ThZr2O6 (P-31m)

ThZr2O6 was modelled from ThTi2O6 (C2/c) by replacing Ti by Zr.

Our DFT code relaxed the cell in r2SCAN, with our DFT code's soft PAW datasets, plane waves to 500 eV, Gaussian smearing of 0.02 eV. That geometry also served for the hybrid HSE06 (VASP). A copy was also relaxed with PBEsol (our DFT code).

Computing times, on virtual CPUs of a shared Intel Xeon (Granite Rapids) server
Method | k-points | One run
r2SCAN (our DFT code) | 3×3×4 | 1.9 min on 1 CPU
PBEsol (our DFT code) | 3×3×4 | 94 s on 1 CPU
HSE06 (VASP) | 2×2×3 | not given
One run is the wall time to compute the 18-atom cell from scratch, at fixed geometry with those k-points, plus any analysis of its bands, orbitals and charges, which differs between methods.

Spin-orbit coupling is left out of the properties listed below, though the crystal holds Th.

Property | r2SCAN | HSE06 | PBEsol
Band gap (eV) | 4.68 | 5.76 | 4.10
Formation energy (eV/atom) | −3.770 | n/a | −3.533
Volume per atom (Å³) | 14.30 | n/a | 14.06
Mean static permittivity | 25.2 | n/a | 25.4
Bulk modulus (GPa) | n/a | n/a | 169
Harmonic-mean hole mass (m_e) | n/a | n/a | 1.38

In r2SCAN the valence edge is mainly O p; the conduction edge is mainly Zr d. mBJ in the program VASP has no result, as it failed a test of convergence.

At 0 K, r2SCAN finds no imaginary vibration at the zone centre.

The crystal is trigonal (P-31m). Its 18-atom cell in fractional coordinates:
a, b, c = 7.378, 7.378, 5.492 Å; α, β, γ = 111.85°, 111.85°, 80.27°
O 0.6128 0.1128 0.464
O 0.8872 0.3872 0.036
O 0.3872 0.8872 0.536
O 0.1128 0.6128 0.964
O 0.5628 0.7116 0.0628
O 0.2884 0.4372 0.4372
O 0.0628 0.2116 0.5628
O 0.7884 0.9372 0.9372
O 0.9372 0.7884 0.4372
O 0.2116 0.0628 0.0628
O 0.7116 0.5628 0.5628
O 0.4372 0.2884 0.9372
Zr 0.6667 0.8333 0.5
Zr 0.1667 0.3333 0
Zr 0.3333 0.1667 0.5
Zr 0.8333 0.6667 0
Th 0.75 0.25 0.25
Th 0.25 0.75 0.75

Th has 6 O at 2.36 Å; Zr has 6 O at 2.10 Å.